Relaxed structures: Sr2Rh2Ga3

In Sr2Rh2Ga3, one Rh atom in 8 was replaced by Co, Pd or Ir. All runs used one cell of 28 atoms, in which the atoms and the lattice relaxed.

Co substituting for Rh in Sr2Rh2Ga3 (C2/m), 1 in 8, relaxed in r2SCAN (doubtful: the cells may differ in a second way, such as a distortion that only some of them made, so their differences needn't come from the stated change):
28
Lattice="0 -7.9168 0 3.624 -3.9584 -6.7473 7.4937 3.9584 6.6956" pbc="T T T"
Ga 3.722 -7.917 -6.526
Rh 4.246 -10.074 -5.333
Rh 4.246 -5.759 -5.333
Ga 3.793 -7.917 -3.818
Ga 3.843 -3.958 -3.613
Ga 5.415 -5.896 -2.938
Ga 5.415 -2.021 -2.938
Sr 7.95 -7.917 -1.653
Sr 7.938 -3.958 -1.651
Sr 2.366 -5.953 -1.601
Sr 2.366 -1.964 -1.601
Rh 4.923 -7.917 -1.454
Co 4.946 -3.958 -1.37
Ga 5.533 -5.901 -0.091
Ga 5.533 -2.016 -0.091
Rh 6.203 0 1.272
Rh 6.171 -3.958 1.352
Sr 8.74 -5.925 1.546
Sr 8.74 -1.992 1.546
Sr 3.163 -3.958 1.614
Sr 3.196 0 1.59
Ga 5.708 -5.936 2.914
Ga 5.708 -1.981 2.914
Ga 7.299 0 3.626
Ga 7.342 -3.958 3.773
Rh 6.872 -1.81 5.314
Rh 6.872 1.81 5.314
Ga 7.4 -3.958 6.51

Co substituting for Rh in Sr2Rh2Ga3 (C2/m), 1 in 8, relaxed in PBEsol (doubtful: the cells may differ in a second way, such as a distortion that only some of them made, so their differences needn't come from the stated change):
28
Lattice="0 -7.9125 0 3.5608 -3.9562 -6.6697 7.3918 3.9562 6.6341" pbc="T T T"
Ga 3.634 -7.912 -6.516
Rh 4.18 -10.015 -5.271
Rh 4.18 -5.81 -5.271
Ga 3.704 -7.912 -3.761
Ga 3.728 -3.956 -3.604
Ga 5.355 -5.885 -2.906
Ga 5.355 -2.027 -2.906
Sr 7.839 -7.912 -1.618
Sr 2.349 -5.946 -1.578
Sr 7.831 -3.956 -1.613
Sr 2.349 -1.967 -1.578
Rh 4.851 -7.912 -1.423
Co 4.887 -3.956 -1.367
Ga 5.454 -5.898 -0.078
Ga 5.454 -2.014 -0.078
Rh 6.079 -3.956 1.343
Rh 6.103 0 1.288
Sr 8.594 -5.926 1.542
Sr 8.594 -1.987 1.542
Sr 3.105 -3.956 1.594
Sr 3.134 0 1.567
Ga 5.599 -5.939 2.895
Ga 5.599 -1.974 2.895
Ga 7.251 0 3.631
Ga 7.259 -3.956 3.73
Rh 6.773 -1.864 5.264
Rh 6.773 1.864 5.264
Ga 7.322 -3.956 6.514

Pd substituting for Rh in Sr2Rh2Ga3 (C2/m), 1 in 8, relaxed in r2SCAN (doubtful: the cells may differ in a second way, such as a distortion that only some of them made, so their differences needn't come from the stated change):
28
Lattice="0 -7.9527 0 3.631 -3.9763 -6.7849 7.5188 3.9763 6.7387" pbc="T T T"
Ga 3.71 -3.976 -6.615
Rh 4.268 -9.794 -5.398
Rh 4.268 -6.112 -5.398
Ga 3.775 -3.976 -3.881
Ga 3.784 -7.953 -3.729
Ga 5.418 -5.991 -3.02
Ga 5.418 -1.961 -3.02
Sr 7.998 -3.976 -1.652
Sr 7.948 -7.953 -1.645
Sr 2.359 -5.977 -1.618
Sr 2.359 -1.975 -1.618
Rh 4.905 -7.953 -1.363
Pd 4.921 -3.976 -1.423
Ga 5.594 -5.992 -0.002
Ga 5.594 -1.961 -0.002
Rh 6.228 -3.976 1.305
Rh 6.218 0 1.429
Sr 8.775 -5.975 1.571
Sr 3.199 -3.976 1.609
Sr 8.775 -1.978 1.571
Sr 3.183 0 1.611
Ga 5.739 -5.957 2.957
Ga 5.739 -1.996 2.957
Ga 7.338 -3.976 3.674
Ga 7.374 0 3.811
Rh 6.883 -2.137 5.345
Rh 6.883 2.137 5.345
Ga 7.445 0 6.557

Pd substituting for Rh in Sr2Rh2Ga3 (C2/m), 1 in 8, relaxed in PBEsol (doubtful: the cells may differ in a second way, such as a distortion that only some of them made, so their differences needn't come from the stated change):
28
Lattice="0 -7.9545 0 3.5641 -3.9773 -6.6996 7.4195 3.9773 6.6749" pbc="T T T"
Ga 3.614 -3.977 -6.6
Rh 4.197 -9.855 -5.325
Rh 4.197 -6.054 -5.325
Ga 3.684 -3.977 -3.812
Ga 3.679 -7.955 -3.713
Ga 5.361 -5.994 -2.975
Ga 5.361 -1.96 -2.975
Sr 7.846 -7.955 -1.601
Sr 2.339 -5.983 -1.595
Sr 7.89 -3.977 -1.607
Sr 2.339 -1.971 -1.595
Rh 4.843 -7.955 -1.36
Pd 4.847 -3.977 -1.393
Ga 5.51 -5.99 0.004
Ga 5.51 -1.965 0.004
Rh 6.128 -3.977 1.322
Rh 6.127 0 1.41
Sr 8.627 -5.973 1.569
Sr 3.135 -3.977 1.586
Sr 8.627 -1.981 1.569
Sr 3.128 0 1.591
Ga 5.629 -5.956 2.937
Ga 5.629 -1.999 2.937
Ga 7.278 -3.977 3.679
Ga 7.295 0 3.764
Rh 6.789 -2.077 5.297
Rh 6.789 2.077 5.297
Ga 7.375 0 6.567

Ir substituting for Rh in Sr2Rh2Ga3 (C2/m), 1 in 8, relaxed in r2SCAN (doubtful: the cells may differ in a second way, such as a distortion that only some of them made, so their differences needn't come from the stated change):
28
Lattice="0 -7.9502 0 3.6187 -3.9751 -6.7673 7.515 3.9751 6.7327" pbc="T T T"
Ga 3.702 -7.95 -6.566
Rh 4.24 -10.104 -5.369
Rh 4.24 -5.796 -5.369
Ga 3.773 -7.95 -3.844
Ga 3.8 -3.975 -3.698
Ga 5.407 -5.962 -2.988
Ga 5.407 -1.989 -2.988
Sr 7.963 -7.95 -1.65
Sr 2.38 -5.971 -1.604
Sr 7.949 -3.975 -1.64
Sr 2.38 -1.979 -1.604
Rh 4.949 -7.95 -1.459
Ir 4.891 -3.975 -1.346
Ga 5.563 -5.966 -0.02
Ga 5.563 -1.984 -0.02
Rh 6.224 0 1.317
Rh 6.197 -3.975 1.414
Sr 8.756 -5.949 1.573
Sr 3.173 -3.975 1.599
Sr 8.756 -2.002 1.573
Sr 3.193 0 1.603
Ga 5.73 -5.964 2.952
Ga 5.73 -1.986 2.952
Ga 7.33 0 3.669
Ga 7.366 -3.975 3.805
Rh 6.891 -1.825 5.343
Rh 6.891 1.825 5.343
Ga 7.429 -3.975 6.538

Ir substituting for Rh in Sr2Rh2Ga3 (C2/m), 1 in 8, relaxed in PBEsol (doubtful: the cells may differ in a second way, such as a distortion that only some of them made, so their differences needn't come from the stated change):
28
Lattice="0 -7.952 0 3.554 -3.976 -6.6874 7.4082 3.976 6.668" pbc="T T T"
Ga 3.606 -7.952 -6.571
Rh 4.17 -10.038 -5.303
Rh 4.17 -5.866 -5.303
Ga 3.685 -7.952 -3.779
Ga 3.678 -3.976 -3.688
Ga 5.352 -5.96 -2.954
Ga 5.352 -1.992 -2.954
Sr 7.848 -7.952 -1.612
Sr 2.362 -5.97 -1.585
Sr 7.847 -3.976 -1.604
Sr 2.362 -1.982 -1.585
Rh 4.87 -7.952 -1.423
Ir 4.833 -3.976 -1.348
Ga 5.478 -5.97 -0.008
Ga 5.478 -1.982 -0.008
Rh 6.115 0 1.338
Rh 6.1 -3.976 1.393
Sr 8.604 -5.955 1.567
Sr 3.114 -3.976 1.576
Sr 8.604 -1.997 1.567
Sr 3.125 0 1.582
Ga 5.614 -5.969 2.932
Ga 5.614 -1.983 2.932
Ga 7.279 0 3.675
Ga 7.281 -3.976 3.754
Rh 6.79 -1.895 5.29
Rh 6.79 1.895 5.29
Ga 7.353 -3.976 6.557
